Relaxed structures: MnAl6

A uniaxial stress strained MnAl6 along [010]. Positive strain is tensile. The atoms and the rest of the lattice relaxed, so that the only stress is the imposed one.

MnAl6 (Cmcm), -0.8% uniaxial strain along [010], relaxed in r2SCAN:
{"group": "Cmcm", "cell": {"a": 7.487, "b": 6.353, "c": 8.761}, "sites": [["Al", "8e", 0.1733, 0, 0], ["Al", "8f", 0, 0.3585, 0.1006], ["Al", "8g", 0.1835, 0.2878, 0.75], ["Mn", "4c", 0, 0.0408, 0.25]]}

MnAl6 (Cmcm), -0.8% uniaxial strain along [010], relaxed in PBEsol:
{"group": "Cmcm", "cell": {"a": 7.492, "b": 6.365, "c": 8.778}, "sites": [["Al", "8e", 0.1731, 0, 0], ["Al", "8f", 0, 0.359, 0.1008], ["Al", "8g", 0.1829, 0.2867, 0.75], ["Mn", "4c", 0, 0.0422, 0.25]]}

MnAl6 (Cmcm), -0.8% uniaxial strain along [010], relaxed in r2SCAN+rVV10:
{"group": "Cmcm", "cell": {"a": 7.479, "b": 6.345, "c": 8.747}, "sites": [["Al", "8e", 0.1734, 0, 0], ["Al", "8f", 0, 0.3582, 0.1005], ["Al", "8g", 0.1834, 0.2881, 0.75], ["Mn", "4c", 0, 0.0405, 0.25]]}

MnAl6 (Cmcm), -0.8% uniaxial strain along [010], relaxed in HSE06:
{"group": "Cmcm", "cell": {"a": 7.494, "b": 6.357, "c": 8.755}, "sites": [["Al", "8e", 0.1722, 0, 0], ["Al", "8f", 0, 0.3597, 0.1012], ["Al", "8g", 0.1832, 0.2843, 0.75], ["Mn", "4c", 0, 0.0441, 0.25]]}

MnAl6 (Cmcm), -1.6% uniaxial strain along [010], relaxed in r2SCAN:
{"group": "Cmcm", "cell": {"a": 7.492, "b": 6.302, "c": 8.792}, "sites": [["Al", "8e", 0.1733, 0, 0], ["Al", "8f", 0, 0.3592, 0.1014], ["Al", "8g", 0.1839, 0.2879, 0.75], ["Mn", "4c", 0, 0.0403, 0.25]]}

MnAl6 (Cmcm), -1.6% uniaxial strain along [010], relaxed in PBEsol:
{"group": "Cmcm", "cell": {"a": 7.496, "b": 6.314, "c": 8.808}, "sites": [["Al", "8e", 0.173, 0, 0], ["Al", "8f", 0, 0.3597, 0.1015], ["Al", "8g", 0.1833, 0.2869, 0.75], ["Mn", "4c", 0, 0.0416, 0.25]]}

MnAl6 (Cmcm), -1.6% uniaxial strain along [010], relaxed in r2SCAN+rVV10:
{"group": "Cmcm", "cell": {"a": 7.484, "b": 6.293, "c": 8.777}, "sites": [["Al", "8e", 0.1733, 0, 0], ["Al", "8f", 0, 0.3589, 0.1012], ["Al", "8g", 0.1838, 0.2883, 0.75], ["Mn", "4c", 0, 0.04, 0.25]]}

MnAl6 (Cmcm), -1.6% uniaxial strain along [010], relaxed in HSE06:
{"group": "Cmcm", "cell": {"a": 7.497, "b": 6.305, "c": 8.785}, "sites": [["Al", "8e", 0.1721, 0, 0], ["Al", "8f", 0, 0.3603, 0.1019], ["Al", "8g", 0.1836, 0.2845, 0.75], ["Mn", "4c", 0, 0.0436, 0.25]]}

MnAl6 (Cmcm), -2.4% uniaxial strain along [010], relaxed in r2SCAN:
{"group": "Cmcm", "cell": {"a": 7.496, "b": 6.251, "c": 8.824}, "sites": [["Al", "8e", 0.1733, 0, 0], ["Al", "8f", 0, 0.3599, 0.1021], ["Al", "8g", 0.1844, 0.2881, 0.75], ["Mn", "4c", 0, 0.0398, 0.25]]}

MnAl6 (Cmcm), -2.4% uniaxial strain along [010], relaxed in PBEsol:
{"group": "Cmcm", "cell": {"a": 7.501, "b": 6.263, "c": 8.839}, "sites": [["Al", "8e", 0.173, 0, 0], ["Al", "8f", 0, 0.3604, 0.1022], ["Al", "8g", 0.1838, 0.2871, 0.75], ["Mn", "4c", 0, 0.0411, 0.25]]}

MnAl6 (Cmcm), -2.4% uniaxial strain along [010], relaxed in r2SCAN+rVV10:
{"group": "Cmcm", "cell": {"a": 7.488, "b": 6.242, "c": 8.809}, "sites": [["Al", "8e", 0.1733, 0, 0], ["Al", "8f", 0, 0.3596, 0.1019], ["Al", "8g", 0.1844, 0.2884, 0.75], ["Mn", "4c", 0, 0.0396, 0.25]]}

MnAl6 (Cmcm), -2.4% uniaxial strain along [010], relaxed in HSE06:
{"group": "Cmcm", "cell": {"a": 7.501, "b": 6.254, "c": 8.816}, "sites": [["Al", "8e", 0.1721, 0, 0], ["Al", "8f", 0, 0.361, 0.1026], ["Al", "8g", 0.184, 0.2846, 0.75], ["Mn", "4c", 0, 0.0431, 0.25]]}

MnAl6 (Cmcm), -2.4% uniaxial strain along [010], other dimensions held, relaxed in r2SCAN:
{"group": "Cmcm", "cell": {"a": 7.483, "b": 6.251, "c": 8.732}, "sites": [["Al", "8e", 0.1734, 0, 0], ["Al", "8f", 0, 0.3585, 0.101], ["Al", "8g", 0.1838, 0.2893, 0.75], ["Mn", "4c", 0, 0.039, 0.25]]}

MnAl6 (Cmcm), -2.4% uniaxial strain along [010], other dimensions held, relaxed in PBEsol:
{"group": "Cmcm", "cell": {"a": 7.487, "b": 6.263, "c": 8.749}, "sites": [["Al", "8e", 0.1732, 0, 0], ["Al", "8f", 0, 0.3592, 0.1012], ["Al", "8g", 0.1833, 0.2882, 0.75], ["Mn", "4c", 0, 0.0403, 0.25]]}

MnAl6 (Cmcm), -2.4% uniaxial strain along [010], other dimensions held, relaxed in r2SCAN+rVV10:
{"group": "Cmcm", "cell": {"a": 7.475, "b": 6.242, "c": 8.718}, "sites": [["Al", "8e", 0.1735, 0, 0], ["Al", "8f", 0, 0.3583, 0.1009], ["Al", "8g", 0.1838, 0.2896, 0.75], ["Mn", "4c", 0, 0.0387, 0.25]]}

MnAl6 (Cmcm), -2.4% uniaxial strain along [010], other dimensions held, relaxed in HSE06:
{"group": "Cmcm", "cell": {"a": 7.491, "b": 6.254, "c": 8.726}, "sites": [["Al", "8e", 0.1722, 0, 0], ["Al", "8f", 0, 0.3598, 0.1017], ["Al", "8g", 0.1835, 0.2859, 0.75], ["Mn", "4c", 0, 0.0423, 0.25]]}
